Relaxed structures: ZnCr2O4

One point defect at a time was put into ZnCr2O4: O vacancy; Cr vacancy; Zn vacancy. The perfect cell has 28 atoms. Its lattice was held, and the atoms relaxed.

ZnCr2O4 (Fd-3m), spin-polarized, not the ground state, relaxed in PBEsol (VASP):
{"group": "Fd-3m", "origin": 2, "cell": {"a": 8.31}, "sites": [["Cr", "16d", 0, 0, 0.5], ["O", "32e", 0.012, 0.012, 0.738], ["Zn", "8a", 0.125, 0.125, 0.125]]}

A neutral O vacancy in ZnCr2O4 (Fd-3m), 28-atom cell, spin-polarized, not the ground state, relaxed in PBEsol (VASP):
27
Lattice="0 4.1551 -4.1551 0 4.1551 4.1551 8.3102 0 0" pbc="T T T"
O 0.944 3.235 -3.195
Cr 7.262 3.127 -3.115
Zn 2.09 2.083 -2.072
O 7.168 3.023 -1.132
O 1.175 5.333 -1.113
Cr 7.262 1.04 -1.028
Cr 5.183 3.108 -1.047
Cr 3.135 5.221 -1.044
O 0.944 0.96 -0.92
O 3.213 3.237 -0.918
O 5.104 5.092 -0.939
Zn 0.008 4.164 0.009
O 7.385 0.949 0.949
O 5.104 3.216 0.937
O 3.221 5.1 0.945
Cr 5.201 5.199 1.044
Cr 1.054 1.056 1.056
Cr 3.135 3.111 1.065
O 7.18 5.3 1.145
O 5.273 7.171 1.117
O 3.028 1.154 1.154
O 1.175 3.042 1.177
Zn 6.231 2.078 2.078
O 5.273 5.272 3.016
Cr 1.078 3.136 3.136
O 7.399 3.22 3.22
Zn 3.948 3.923 3.923

A neutral Cr vacancy in ZnCr2O4 (Fd-3m), 28-atom cell, spin-polarized, not the ground state, relaxed in PBEsol (VASP):
27
Lattice="0 4.155 -4.1552 0 4.155 4.1552 8.3102 0 0" pbc="T T T"
Zn 4.102 4.118 -4.1
O 0.896 3.252 -3.232
O 7.375 5.078 -3.21
Cr 7.256 3.121 -3.101
O 5.306 2.989 -2.97
O 2.903 5.131 -2.936
Zn 2.101 2.123 -2.102
Zn 6.258 6.239 -2.064
O 5.255 1.12 -1.1
O 7.138 3.011 -1.143
O 3.299 3.287 -1.089
O 1.124 5.287 -1.112
Cr 7.256 1.043 -1.023
Cr 5.115 3.109 -0.963
Cr 3.101 5.198 -1.023
O 2.903 7.109 -0.958
O 0.948 0.967 -0.947
O 5.078 5.109 -0.935
O 7.374 7.385 -0.904
Zn 8.255 4.158 0.017
O 5.324 3.296 0.88
O 3.3 5.265 0.889
Cr 1.088 1.105 1.042
Cr 5.114 5.136 1.066
O 0.879 2.946 1.229
O 7.138 5.319 1.163
Cr 1.087 3.133 3.071

A neutral Zn vacancy in ZnCr2O4 (Fd-3m), 28-atom cell, spin-polarized, not the ground state, relaxed in PBEsol (VASP):
{"group": "P-4m2", "cell": {"a": 5.876, "c": 8.31}, "sites": [["Cr", "4j", 0, 0.2488, 0.1271], ["Cr", "4k", 0.2466, 0.5, 0.3749], ["O", "4j", 0, 0.2254, 0.8857], ["O", "4j", 0, 0.2903, 0.3529], ["O", "4k", 0.2264, 0.5, 0.1347], ["O", "4k", 0.2734, 0.5, 0.6118], ["Zn", "1b", 0.5, 0.5, 0], ["Zn", "2g", 0, 0.5, 0.7462]]}
